Crystal record: HfVPd2Ni4Ge4 (I4mm)

This crystal was modelled from HfPdNi2Ge2 (P4mm; itself made from PdNiGe by substitution) by replacing 50% of the Hf by V in an ordered pattern.

How was it computed?
We optimised the atoms and lattice with plane-wave PBEsol in VASP, keeping the symmetry. We then ran MS2 (VASP) on the result. For comparison we relaxed it with the machine-learned potential SevenNet-l3i5.

Computing times, on virtual CPUs of a shared server
Method | k-points | One run
PBEsol (VASP) | 6×6×6 | 2.2 min on 4 CPUs
MS2 (VASP) | 6×6×6 | 4.9 min on 8 CPUs
SevenNet-l3i5 | n/a | 1.2 s on 1 CPU
One run is the wall time to compute the 12-atom cell from scratch, at fixed geometry with those k-points, plus any analysis of its bands, orbitals and charges, which differs between methods.

The density of states is a broadened average over interpolated bands, and can be 20% or more from the value at the Fermi level itself. The properties listed below are for a state with no moment on Ni.

Where are the atoms?
{"space_group": "I4mm (No. 107)", "abc_angstrom": [5.148, 5.148, 12.438], "angles": [90, 90, 90], "sites": [["Ni", "8c", 0.2554, 0.2554, 0.4984], ["Ge", "4b", 0, 0.5, 0.377], ["Ge", "2a", 0, 0, 0.1324], ["Ge", "2a", 0, 0, 0.6113], ["Pd", "4b", 0, 0.5, 0.1763], ["V", "2a", 0, 0, 0.3337], ["Hf", "2a", 0, 0, 0.8225]]}

What does the calculation predict?
Formation energy (eV/atom): PBEsol gives −0.424, SevenNet-l3i5 gives −0.455
Volume per atom (Å³): PBEsol gives 13.74, SevenNet-l3i5 gives 14.15
Bulk modulus (GPa): SevenNet-l3i5 gives 163
Density of states within 0.4 eV of E_F (states/eV per atom): PBEsol gives 0.85, MS2 gives 0.77

It has no band gap in PBEsol, and the states at the Fermi level are mainly Ni d and V d.

What is known of its stability?
At 0 K, SevenNet-l3i5 finds no imaginary vibration in a supercell of 48 atoms. Its PBEsol energy of mixing from HfPdNi2Ge2 and VPdNi2Ge2 in the P4mm structure is +9 meV/atom.